Computed properties of Mg4Ag5PdSn2 (Cm)

Mg4Ag5PdSn2 was built from Mg2Pd3Sn (P-3m1) by replacing 83.3% of the Pd by Ag in an ordered pattern.

How was it computed?
The DFT code relaxed the cell in PBEsol, with the DFT code's soft PAW datasets, plane waves to 420 eV, Gaussian smearing of 0.1 eV. A copy was also relaxed with the machine-learned potential PET-MAD-S 1.6.

Computing times, on virtual CPUs of a shared AMD EPYC server
Method | k-points | One run
PBEsol | 10×10×10 | 4.6 min on 2 CPUs
PET-MAD-S 1.6 | n/a | 1 s on 1 CPU
One run is the wall time to compute the 12-atom cell from scratch, at fixed geometry with those k-points, plus any analysis of its bands, orbitals and charges, which differs between methods.

The density of states is a broadened average over interpolated bands, and can be 20% or more from the value at the Fermi level itself. The k-mesh alone changes the proportions of a cell here by 7.9%, so axial ratios and single lattice constants are uncertain by about that much.

Where are the atoms?
The crystal is monoclinic (Cm). Its primitive cell in POSCAR format:
Mg4Ag5PdSn2
1.0
4.6504 0 0
-2.3252 4.029 5.7629
-2.3252 -4.0381 5.7695
Mg Ag Pd Sn
4 5 1 2
Direct
0.0863 0.4277 0.7449
0.5865 0.9123 0.2607
0.9239 0.5935 0.2543
0.412 0.076 0.7481
0.9981 0.0013 0.9949
0.4953 0.4929 0.4977
0.3391 0.6704 0.0077
0.8431 0.1783 0.5079
0.6591 0.3261 0.9921
0.1663 0.8319 0.5008
0.2454 0.2396 0.2512
0.7449 0.7499 0.7398

What is known of its stability?
At 0 K, PBEsol finds no imaginary vibration at the zone centre. Its PBEsol energy of mixing from Mg2Pd3Sn and Mg2Ag3Sn in the P-3m1 structure is −11 meV/atom.

What does the calculation predict?
Property | PBEsol | PET-MAD-S 1.6
Formation energy (eV/atom) | −0.269 | −0.229
Volume per atom (Å³) | 18.03 | 18.29
Bulk modulus (GPa) | 82 | 73
Density of states within 0.4 eV of E_F (states/eV per atom) | 0.24 | n/a
Shear modulus (GPa) | 24 | 23
Debye temperature from elasticity (K) | 230 | 223

It has no band gap in PBEsol.